Relaxed structures: Cu4Zn2Si2Se5S3

In Cu4Zn2Si2Se5S3, a fraction x of the Si atoms was replaced by Ge. Every composition used one cell of 16 atoms with 2 of these sites, and the atoms and the lattice relaxed.

Cu4Zn2SiGeSe5S3 (P1), relaxed in PBEsol:
16
Lattice="-7.6016 -0.0001 -0.0003 0.0197 -0.0011 -6.6266 0.0105 -6.2815 -0.0081" pbc="T T T"
Se -1.951 -3.955 -5.56
S -5.58 -3.918 -5.511
Cu -5.561 -6.165 -5.442
Cu -1.998 -0.048 -5.433
Si -3.83 -3.146 -4.473
S -3.816 -0.972 -4.523
Se -7.563 -0.764 -4.446
Zn -7.522 -3.208 -4.3
Zn -3.811 -0.079 -2.396
Se -3.827 -3.919 -2.313
Ge -7.582 -6.27 -2.206
S -7.557 -3.995 -2.125
Cu -1.822 -3.19 -1.228
Se -1.908 -0.835 -1.06
Cu -5.763 -3.2 -1.04
Se -5.695 -0.82 -1.016

Cu4Zn2SiGeSe5S3 (P1), relaxed in r2SCAN:
16
Lattice="-7.6354 0.0008 0.0007 0.0206 -0.0006 -6.6869 0.0113 -6.3248 -0.0078" pbc="T T T"
Se -1.972 -3.973 -5.598
Cu -5.584 -6.208 -5.496
S -5.594 -3.934 -5.547
Cu -2.005 -0.047 -5.488
S -3.831 -1 -4.55
Si -3.846 -3.168 -4.512
Se -7.596 -0.769 -4.455
Zn -7.559 -3.228 -4.337
Se -3.841 -3.949 -2.361
Zn -3.825 -0.079 -2.416
Ge -7.613 -6.312 -2.223
S -7.592 -4.044 -2.154
Cu -1.827 -3.206 -1.236
Se -1.903 -0.83 -1.083
Cu -5.793 -3.217 -1.049
Se -5.728 -0.815 -1.039

Cu4Zn2Ge2Se5S3 (P1), relaxed in PBEsol:
16
Lattice="-7.6561 -0.0045 -0.0042 0.0164 0.0049 -6.6565 0.007 -6.3134 -0.0026" pbc="T T T"
S -5.692 -3.959 -5.568
Se -1.909 -3.991 -5.613
Cu -5.628 -6.195 -5.477
Cu -1.993 -0.043 -5.466
Ge -3.855 -3.147 -4.475
S -3.844 -0.862 -4.546
Se -7.619 -0.784 -4.466
Zn -7.579 -3.234 -4.332
Zn -3.839 -0.073 -2.382
Ge -7.641 -6.311 -2.222
S -7.616 -4.029 -2.155
Se -3.855 -3.947 -2.227
Cu -1.817 -3.214 -1.231
Se -1.911 -0.848 -1.072
Cu -5.833 -3.231 -1.047
Se -5.75 -0.839 -1.032

Cu4Zn2Ge2Se5S3 (P1), relaxed in r2SCAN:
16
Lattice="-7.6876 -0.0037 -0.0036 0.017 0.005 -6.7142 0.0077 -6.3573 -0.0025" pbc="T T T"
S -5.703 -3.976 -5.602
Se -1.928 -4.009 -5.65
Cu -5.648 -6.237 -5.527
Cu -2.003 -0.04 -5.518
S -3.858 -0.893 -4.574
Ge -3.87 -3.169 -4.515
Se -7.651 -0.79 -4.474
Zn -7.612 -3.255 -4.365
Zn -3.853 -0.073 -2.404
Se -3.869 -3.977 -2.277
Ge -7.67 -6.354 -2.239
S -7.649 -4.079 -2.183
Cu -1.823 -3.232 -1.238
Cu -5.859 -3.25 -1.053
Se -5.782 -0.834 -1.055
Se -1.906 -0.843 -1.094
